Relaxed structures: Ag5In3

Films of Ag5In3 with (11-20) faces were cut to different thicknesses. Each has the bulk's composition, and bare surfaces. The in-plane lattice was held at the bulk's, and all atoms relaxed.

The (11-20) surface of Ag5In3 (P-3m1), 6.2 Å film, relaxed in PBE:
32
Lattice="20.0958 0 0 0 5.3994 0 0 0 17.6612" pbc="T T F"
In 12.909 0.994 6.097
In 7.187 4.405 6.097
In 10.048 2.7 6.172
Ag 2.43 1.168 6.922
Ag 15.244 2.636 6.884
Ag 0 2.7 6.934
Ag 4.851 2.763 6.884
Ag 17.666 4.231 6.922
In 10.048 0 7.845
Ag 0 0 7.909
Ag 4.886 0.061 7.913
Ag 17.657 1.551 7.931
Ag 2.438 3.849 7.931
Ag 15.209 5.339 7.913
In 7.374 1.723 7.953
In 12.722 3.676 7.953
In 12.722 0.976 9.708
Ag 2.438 1.149 9.731
Ag 15.209 2.639 9.748
Ag 4.886 2.76 9.748
Ag 17.657 4.25 9.731
In 7.374 4.423 9.708
Ag 0 2.7 9.752
In 10.048 2.7 9.816
Ag 0 0 10.728
Ag 17.666 1.532 10.739
Ag 2.43 3.868 10.739
Ag 4.851 0.063 10.777
Ag 15.244 5.336 10.777
In 10.048 0 11.49
In 7.187 1.705 11.564
In 12.909 3.694 11.564

The (11-20) surface of Ag5In3 (P-3m1), 7.8 Å film, relaxed in PBE:
40
Lattice="20.0958 0 0 0 5.3994 0 0 0 19.215" pbc="T T F"
In 13.117 0.998 6.192
In 10.048 2.7 6.22
In 6.979 4.401 6.192
Ag 0 2.7 6.835
Ag 4.668 2.74 6.808
Ag 15.428 2.66 6.808
Ag 2.348 1.082 6.853
Ag 17.748 4.318 6.853
In 7.234 1.717 7.847
In 12.862 3.683 7.847
In 10.048 0 7.85
Ag 0 0 8.118
Ag 4.737 0.036 8.08
Ag 17.743 1.653 8.118
Ag 2.353 3.746 8.118
Ag 15.359 5.364 8.08
In 12.89 0.938 9.607
Ag 2.388 0.957 9.607
Ag 15.357 2.648 9.607
Ag 0 2.7 9.607
In 10.048 2.7 9.607
Ag 4.739 2.751 9.607
Ag 17.708 4.442 9.607
In 7.206 4.462 9.607
Ag 0 0 11.097
Ag 4.737 0.036 11.135
Ag 17.743 1.653 11.097
Ag 2.353 3.746 11.097
Ag 15.359 5.364 11.135
In 10.048 0 11.365
In 7.234 1.717 11.368
In 12.862 3.683 11.368
Ag 2.348 1.082 12.362
Ag 0 2.7 12.38
Ag 4.668 2.74 12.407
Ag 15.428 2.66 12.407
Ag 17.748 4.318 12.362
In 13.117 0.998 13.023
In 10.048 2.7 12.995
In 6.979 4.401 13.023
